Relaxed structures: Pd4AuCu

The outermost plane of Au on both faces of a (110) film of Pd4AuCu was replaced by Li, Ag or Cd. The film has 36 atoms in its cell. They relaxed, at the in-plane lattice that an earlier step gave it.

A (110) film of Pd4AuCu, about 12 Å thick, relaxed in PBEsol:
36
Lattice="11.3526 0 0 0 3.9054 0 0 0 22.7644" pbc="T T F"
Au 5.676 0 6.407
Pd 3.647 1.953 6.52
Pd 7.706 1.953 6.52
Pd 1.68 0 6.565
Pd 9.672 0 6.565
Cu 0 1.953 6.638
Pd 3.663 0 8.441
Pd 7.689 0 8.441
Au 5.676 1.953 8.404
Cu 0 0 8.504
Pd 1.731 1.953 8.493
Pd 9.622 1.953 8.493
Pd 1.73 0 10.419
Au 5.676 0 10.395
Pd 9.623 0 10.419
Cu 0 1.953 10.423
Pd 3.668 1.953 10.403
Pd 7.684 1.953 10.403
Cu 0 0 12.341
Pd 1.73 1.953 12.346
Pd 9.623 1.953 12.346
Pd 3.668 0 12.362
Pd 7.684 0 12.362
Au 5.676 1.953 12.37
Pd 1.731 0 14.271
Pd 9.622 0 14.271
Cu 0 1.953 14.261
Pd 3.663 1.953 14.323
Pd 7.689 1.953 14.323
Au 5.676 0 14.36
Cu 0 0 16.127
Pd 3.647 0 16.244
Pd 7.706 0 16.244
Pd 1.68 1.953 16.199
Pd 9.672 1.953 16.199
Au 5.676 1.953 16.358

A (110) film of Pd4AuCu, about 12 Å thick, relaxed in r2SCAN:
36
Lattice="11.3526 0 0 0 3.9054 0 0 0 22.7644" pbc="T T F"
Au 5.676 0 6.302
Pd 3.645 1.953 6.415
Pd 7.708 1.953 6.415
Pd 1.663 0 6.457
Pd 9.689 0 6.457
Cu 0 1.953 6.544
Au 5.676 1.953 8.344
Cu 0 0 8.437
Pd 3.655 0 8.384
Pd 7.698 0 8.384
Pd 1.717 1.953 8.436
Pd 9.636 1.953 8.436
Pd 1.711 0 10.397
Au 5.676 0 10.374
Pd 9.642 0 10.397
Cu 0 1.953 10.403
Pd 3.66 1.953 10.384
Pd 7.693 1.953 10.384
Cu 0 0 12.362
Pd 3.66 0 12.381
Pd 7.693 0 12.381
Pd 1.711 1.953 12.368
Au 5.676 1.953 12.39
Pd 9.642 1.953 12.368
Pd 1.717 0 14.329
Pd 9.636 0 14.329
Cu 0 1.953 14.327
Au 5.676 0 14.42
Pd 3.655 1.953 14.38
Pd 7.698 1.953 14.38
Cu 0 0 16.221
Pd 3.645 0 16.349
Pd 7.708 0 16.349
Pd 1.663 1.953 16.307
Pd 9.689 1.953 16.307
Au 5.676 1.953 16.463

A (110) film of Pd4AuCu, about 12 Å thick, with Li for the outermost Au, relaxed in PBEsol:
36
Lattice="11.3526 0 0 0 3.9054 0 0 0 22.9529" pbc="T T F"
Li 5.676 0 6.504
Pd 3.457 1.953 6.647
Pd 7.895 1.953 6.647
Pd 1.587 0 6.728
Pd 9.766 0 6.728
Cu 0 1.953 6.772
Au 5.676 1.953 8.29
Pd 3.697 0 8.476
Pd 7.656 0 8.476
Cu 0 0 8.737
Pd 1.711 1.953 8.669
Pd 9.641 1.953 8.669
Au 5.676 0 10.433
Pd 1.817 0 10.545
Pd 9.536 0 10.545
Pd 3.749 1.953 10.457
Pd 7.604 1.953 10.457
Cu 0 1.953 10.586
Cu 0 0 12.367
Pd 1.817 1.953 12.408
Pd 9.536 1.953 12.408
Pd 3.749 0 12.496
Pd 7.604 0 12.496
Au 5.676 1.953 12.519
Cu 0 1.953 14.216
Pd 1.711 0 14.284
Pd 9.641 0 14.284
Pd 3.697 1.953 14.476
Pd 7.656 1.953 14.476
Au 5.676 0 14.663
Cu 0 0 16.18
Pd 1.587 1.953 16.225
Pd 9.766 1.953 16.225
Pd 3.457 0 16.305
Pd 7.895 0 16.305
Li 5.676 1.953 16.449

A (110) film of Pd4AuCu, about 12 Å thick, with Li for the outermost Au, relaxed in r2SCAN:
36
Lattice="11.3526 0 0 0 3.9054 0 0 0 22.9529" pbc="T T F"
Li 5.676 0 6.434
Pd 3.463 1.953 6.549
Pd 7.89 1.953 6.549
Pd 1.573 0 6.618
Pd 9.779 0 6.618
Cu 0 1.953 6.679
Au 5.676 1.953 8.218
Pd 3.69 0 8.419
Pd 7.662 0 8.419
Pd 1.7 1.953 8.609
Pd 9.652 1.953 8.609
Cu 0 0 8.666
Au 5.676 0 10.413
Pd 3.74 1.953 10.437
Pd 7.612 1.953 10.437
Pd 1.794 0 10.524
Pd 9.558 0 10.524
Cu 0 1.953 10.56
Cu 0 0 12.392
Pd 1.794 1.953 12.429
Pd 9.558 1.953 12.429
Pd 3.74 0 12.516
Pd 7.612 0 12.516
Au 5.676 1.953 12.54
Pd 1.7 0 14.344
Pd 9.652 0 14.344
Cu 0 1.953 14.287
Pd 3.69 1.953 14.534
Pd 7.662 1.953 14.534
Au 5.676 0 14.735
Cu 0 0 16.274
Pd 1.573 1.953 16.335
Pd 9.779 1.953 16.335
Pd 3.463 0 16.404
Pd 7.89 0 16.404
Li 5.676 1.953 16.518

A (110) film of Pd4AuCu, about 12 Å thick, with Ag for the outermost Au, relaxed in PBEsol:
36
Lattice="11.3526 0 0 0 3.9054 0 0 0 22.9529" pbc="T T F"
Ag 5.676 0 6.45
Pd 3.565 1.953 6.625
Pd 7.787 1.953 6.625
Pd 1.638 0 6.683
Pd 9.715 0 6.683
Cu 0 1.953 6.745
Au 5.676 1.953 8.428
Pd 3.671 0 8.514
Pd 7.681 0 8.514
Pd 1.722 1.953 8.618
Pd 9.631 1.953 8.618
Cu 0 0 8.652
Pd 1.762 0 10.525
Au 5.676 0 10.467
Pd 9.591 0 10.525
Cu 0 1.953 10.543
Pd 3.698 1.953 10.484
Pd 7.654 1.953 10.484
Cu 0 0 12.41
Pd 1.762 1.953 12.427
Pd 9.591 1.953 12.427
Pd 3.698 0 12.469
Pd 7.654 0 12.469
Au 5.676 1.953 12.486
Pd 1.722 0 14.335
Pd 9.631 0 14.335
Cu 0 1.953 14.301
Pd 3.671 1.953 14.439
Pd 7.681 1.953 14.439
Au 5.676 0 14.525
Cu 0 0 16.208
Pd 3.565 0 16.328
Pd 7.787 0 16.328
Pd 1.638 1.953 16.27
Pd 9.715 1.953 16.27
Ag 5.676 1.953 16.503

A (110) film of Pd4AuCu, about 12 Å thick, with Ag for the outermost Au, relaxed in r2SCAN:
36
Lattice="11.3526 0 0 0 3.9054 0 0 0 22.9529" pbc="T T F"
Ag 5.676 0 6.34
Pd 3.559 1.953 6.521
Pd 7.794 1.953 6.521
Pd 1.619 0 6.575
Pd 9.734 0 6.575
Cu 0 1.953 6.651
Au 5.676 1.953 8.36
Pd 3.665 0 8.454
Pd 7.688 0 8.454
Cu 0 0 8.587
Pd 1.708 1.953 8.561
Pd 9.644 1.953 8.561
Au 5.676 0 10.445
Pd 1.744 0 10.504
Pd 9.609 0 10.504
Cu 0 1.953 10.523
Pd 3.692 1.953 10.463
Pd 7.661 1.953 10.463
Cu 0 0 12.43
Pd 1.744 1.953 12.448
Pd 9.609 1.953 12.448
Pd 3.692 0 12.49
Pd 7.661 0 12.49
Au 5.676 1.953 12.508
Pd 1.708 0 14.392
Pd 9.644 0 14.392
Cu 0 1.953 14.366
Pd 3.665 1.953 14.499
Pd 7.688 1.953 14.499
Au 5.676 0 14.593
Cu 0 0 16.302
Pd 3.559 0 16.432
Pd 7.794 0 16.432
Pd 1.619 1.953 16.378
Pd 9.734 1.953 16.378
Ag 5.676 1.953 16.613

A (110) film of Pd4AuCu, about 12 Å thick, with Cd for the outermost Au, relaxed in PBEsol:
36
Lattice="11.3526 0 0 0 3.9054 0 0 0 22.9529" pbc="T T F"
Cd 5.676 0 6.395
Pd 3.61 1.953 6.614
Pd 7.742 1.953 6.614
Pd 1.648 0 6.665
Pd 9.705 0 6.665
Cu 0 1.953 6.739
Pd 3.671 0 8.509
Pd 7.682 0 8.509
Au 5.676 1.953 8.456
Cu 0 0 8.63
Pd 1.728 1.953 8.602
Pd 9.625 1.953 8.602
Pd 1.751 0 10.521
Au 5.676 0 10.476
Pd 9.601 0 10.521
Cu 0 1.953 10.536
Pd 3.689 1.953 10.485
Pd 7.663 1.953 10.485
Cu 0 0 12.417
Pd 1.751 1.953 12.432
Pd 9.601 1.953 12.432
Pd 3.689 0 12.468
Pd 7.663 0 12.468
Au 5.676 1.953 12.477
Cu 0 1.953 14.323
Pd 1.728 0 14.351
Pd 9.625 0 14.351
Pd 3.671 1.953 14.444
Pd 7.682 1.953 14.444
Au 5.676 0 14.496
Cu 0 0 16.214
Pd 3.61 0 16.339
Pd 7.742 0 16.339
Pd 1.648 1.953 16.288
Pd 9.705 1.953 16.288
Cd 5.676 1.953 16.558

A (110) film of Pd4AuCu, about 12 Å thick, with Cd for the outermost Au, relaxed in r2SCAN:
36
Lattice="11.3526 0 0 0 3.9054 0 0 0 22.9529" pbc="T T F"
Cd 5.676 0 6.303
Pd 3.622 1.953 6.508
Pd 7.731 1.953 6.508
Pd 1.635 0 6.553
Pd 9.718 0 6.553
Cu 0 1.953 6.643
Au 5.676 1.953 8.4
Pd 3.664 0 8.45
Pd 7.689 0 8.45
Pd 1.715 1.953 8.541
Pd 9.638 1.953 8.541
Cu 0 0 8.557
Pd 1.729 0 10.498
Au 5.676 0 10.457
Pd 9.623 0 10.498
Cu 0 1.953 10.51
Pd 3.679 1.953 10.466
Pd 7.674 1.953 10.466
Cu 0 0 12.442
Pd 3.679 0 12.487
Pd 7.674 0 12.487
Pd 1.729 1.953 12.454
Au 5.676 1.953 12.495
Pd 9.623 1.953 12.454
Pd 1.715 0 14.412
Pd 9.638 0 14.412
Cu 0 1.953 14.396
Pd 3.664 1.953 14.502
Pd 7.689 1.953 14.502
Au 5.676 0 14.553
Cu 0 0 16.31
Pd 3.622 0 16.445
Pd 7.731 0 16.445
Pd 1.635 1.953 16.4
Pd 9.718 1.953 16.4
Cd 5.676 1.953 16.65
